Crystal record: Cr2FePd2 (Cmcm)

Cr2FePd2 was built from Cr3Pd2 (I4/mmm) by replacing 33.3% of the Cr by Fe in an ordered pattern.

PBEsol: plane-wave DFT (our DFT code), gave the structure
MACE-MPA-0: machine-learned potential, relaxed for itself

Computing times, on virtual CPUs of a shared AMD EPYC server
Method | k-points | One run
PBEsol (our DFT code) | 7×8×7 | 2.1 min on 1 CPU
RPA@PBEsol (VASP) | n/a | not given
MACE-MPA-0 | n/a | under 1 s on 1 CPU
One run is the wall time to compute the 10-atom cell from scratch, at fixed geometry with those k-points, plus any analysis of its bands, orbitals and charges, which differs between methods. The RPA's time for a cell covers about twenty starts of its program, on the primitive cell and several k-meshes, which count as one run.

A machine-learned potential finds that this structure, once disturbed, distorts and gains at least 14 meV per atom. Bulk Cr2FePd2 was computed with parallel spins. At its relaxed geometry under PBEsol, the lower of two antiparallel starts ends within 15 meV per magnetic atom, so the true order is left open.

The crystal is orthorhombic (Cmcm). Its primitive cell in extended XYZ format, in Å:
10
Lattice="2.7533 2.7533 0 2.7526 -2.7526 0 -1.3767 -1.3767 -8.3492" pbc="T T T"
Cr 0 0 -0.005
Cr 1.376 -1.376 -8.344
Cr 1.376 -1.376 -1.37
Cr 0 0 -6.979
Fe 1.377 1.377 -1.479
Fe 2.753 0 -6.87
Pd 1.377 1.377 -5.181
Pd 1.376 -1.376 -5.189
Pd 2.753 0 -3.168
Pd 0 0 -3.16

Method | Formation energy (eV/atom) | Spin moment per atom (μB) | Volume per atom (Å³) | Bulk modulus (GPa)
PBEsol | 0.073 | 0.65 | 12.66 | 201
MACE-MPA-0 | 0.081 | n/a | 13.47 | 126

It has no band gap in PBEsol, and the states at the Fermi level are mainly Cr d, Fe d and Pd d. r2SCAN in our DFT code has no result, as it relaxes the crystal to another structure. The hybrid HISS in our DFT code has no result, as its electronic state failed the program's own checks.

At 0 K, PBEsol finds no imaginary vibration at the zone centre. In PBEsol it is unstable against its elements. The RPA's numerical error is about 5 meV per atom in a crystal with a clear gap and 15 in one without (40 in a magnetic metal), or at times three times that, so it doesn't resolve smaller differences. Its formation energies count from magnetic elements whose own energies can be 0.1 to 0.2 eV per atom off. In RPA@PBEsol (VASP), at the PBEsol geometry and so with some strain energy, this crystal's formation energy from the elements is 0.056 eV/atom.